Relaxed structures: GeO2

Films of GeO2 were cut with (0001) or (10-11) faces. Each has the bulk's composition, and bare surfaces. The in-plane lattice was held at the bulk's, and all atoms relaxed.

The (10-11) surface of GeO2 (P3221), 10.5 Å film, relaxed in PBE (GPAW):
27
Lattice="5.0858 0 0 -2.5429 7.2725 0 0 0 22.3887" pbc="T T F"
O 4.097 2.468 6.514
O 1.285 0.259 6.878
Ge 0.25 1.71 7.34
O 1.813 5.381 7.35
Ge -1.863 6.269 7.959
O 1.226 2.734 8.477
Ge 0.926 4.467 8.609
O -0.742 5.135 8.754
O 4.86 0.406 8.917
O 1.776 4.877 10.157
O 3.91 2.657 10.393
O 2.436 0.123 10.522
Ge 4.053 0.879 10.469
Ge 2.803 3.833 11.194
O 4.979 0.27 11.867
Ge -1.033 6.787 11.92
O -1.176 5.009 11.996
O 1.776 2.789 12.232
O -0.226 7.26 13.472
O -0.742 2.53 13.635
Ge 0.926 3.199 13.78
O 1.226 4.931 13.911
Ge 3.223 1.397 14.43
O 1.813 2.284 15.038
Ge 0.25 5.956 15.048
O 3.828 0.134 15.511
O -0.988 5.197 15.875
